Relaxed structures: HgZn7S7Te

The amount of Cl in HgZn7S7Te was varied, by putting it in place of one S atom (site 4 of 7) in cells of 32 and 16 atoms. In each cell the atoms and the lattice relaxed.

Cl substituting for S (site 4 of 7) in HgZn7S7Te (Pm), 7.14% Cl, relaxed in r2SCAN:
32
Lattice="0 -7.8587 0 -6.896 -3.9293 0.0143 0.0269 -3.9293 -12.9289" pbc="T T T"
S -5.718 -11.766 -12.313
S -5.718 -7.88 -12.313
S -2.273 -9.823 -12.136
Cl -2.256 -5.894 -12.128
Zn -2.28 -9.823 -9.757
Hg -5.798 -11.738 -9.67
Hg -5.798 -7.909 -9.67
Zn -2.28 -5.894 -9.447
S -1.319 -7.884 -8.852
S -1.319 -3.904 -8.852
S -4.355 -9.823 -8.822
S -4.441 -5.894 -8.847
Zn -4.376 -9.823 -6.522
Zn -1.33 -7.869 -6.488
Zn -4.407 -5.894 -6.544
Zn -1.33 -3.919 -6.488
Te -5.771 -11.784 -5.623
S -2.272 -9.823 -5.566
Te -5.771 -7.863 -5.623
S -2.284 -5.894 -5.611
Zn -2.278 -9.823 -3.196
Zn -2.289 -5.894 -3.244
Zn -5.719 -11.793 -3.027
Zn -5.719 -7.853 -3.027
S -4.527 -9.823 -2.376
S -1.158 -7.851 -2.413
S -4.522 -5.894 -2.393
S -1.158 -3.937 -2.413
Zn -4.766 -9.823 -0.079
Zn -1.071 -7.697 -0.096
Zn -4.556 -5.894 -0.07
Zn -1.071 -4.091 -0.096

Cl substituting for S (site 4 of 7) in HgZn7S7Te (Pm), 7.14% Cl, relaxed in PBEsol:
32
Lattice="0 -7.8154 0 -6.8341 -3.9077 0.0073 0.0138 -3.9077 -12.8354" pbc="T T T"
S -5.687 -11.699 -12.207
S -5.687 -7.84 -12.207
S -2.276 -9.769 -12.048
Cl -2.258 -5.862 -12.034
Zn -2.264 -9.769 -9.691
Hg -5.74 -11.682 -9.613
Hg -5.74 -7.856 -9.613
Zn -2.26 -5.862 -9.426
S -4.342 -9.769 -8.768
S -1.299 -7.839 -8.802
S -4.414 -5.862 -8.793
S -1.299 -3.884 -8.802
Zn -4.34 -9.769 -6.476
Zn -1.323 -7.824 -6.452
Zn -4.365 -5.862 -6.496
Zn -1.323 -3.899 -6.452
Te -5.722 -11.72 -5.584
Te -5.722 -7.819 -5.584
S -2.258 -5.862 -5.574
S -2.247 -9.769 -5.534
Zn -2.264 -9.769 -3.177
Zn -2.272 -5.862 -3.218
Zn -5.676 -11.727 -3.001
Zn -5.676 -7.812 -3.001
S -4.495 -9.769 -2.36
S -1.156 -7.809 -2.398
S -4.491 -5.862 -2.378
S -1.156 -3.914 -2.398
Zn -4.72 -9.769 -0.071
Zn -1.074 -7.658 -0.092
Zn -4.522 -5.862 -0.068
Zn -1.074 -4.065 -0.092

Cl substituting for S (site 4 of 7) in HgZn7S7Te (Pm), 14.3% Cl, relaxed in r2SCAN:
16
Lattice="0 -3.8822 0 6.8321 0 0.3378 0.678 0 13.9738" pbc="T T T"
Cl 4.114 -1.941 0.534
S 0.619 0 0.541
Hg 1.962 0 3.259
S 2.984 -1.941 4.806
Zn 5.195 -1.941 4.798
S 6.331 0 5.098
Zn 2.971 -1.941 7.096
Zn 6.082 0 7.43
Te 1.625 0 8.073
S 5.019 -1.941 8.253
Zn 4.919 -1.941 10.611
Zn 1.548 0 10.635
S 2.663 -1.941 11.415
S 6.025 0 11.473
Zn 2.265 -1.941 13.688
Zn 6.097 0 13.771

Cl substituting for S (site 4 of 7) in HgZn7S7Te (Pm), 14.3% Cl, relaxed in PBEsol:
16
Lattice="0 -3.8607 0 6.7765 0 0.2832 0.5687 0 13.8123" pbc="T T T"
Cl 4.147 -1.93 0.525
S 0.709 0 0.577
Hg 1.811 0 3.209
S 2.832 -1.93 4.687
Zn 5.037 -1.93 4.701
S 6.186 0 4.964
Zn 2.863 -1.93 6.973
Zn 5.947 0 7.287
Te 1.538 0 7.965
S 4.902 -1.93 8.109
Zn 4.819 -1.93 10.453
Zn 1.475 0 10.517
S 2.59 -1.93 11.274
S 5.92 0 11.296
Zn 2.252 -1.93 13.548
Zn 6.02 0 13.585
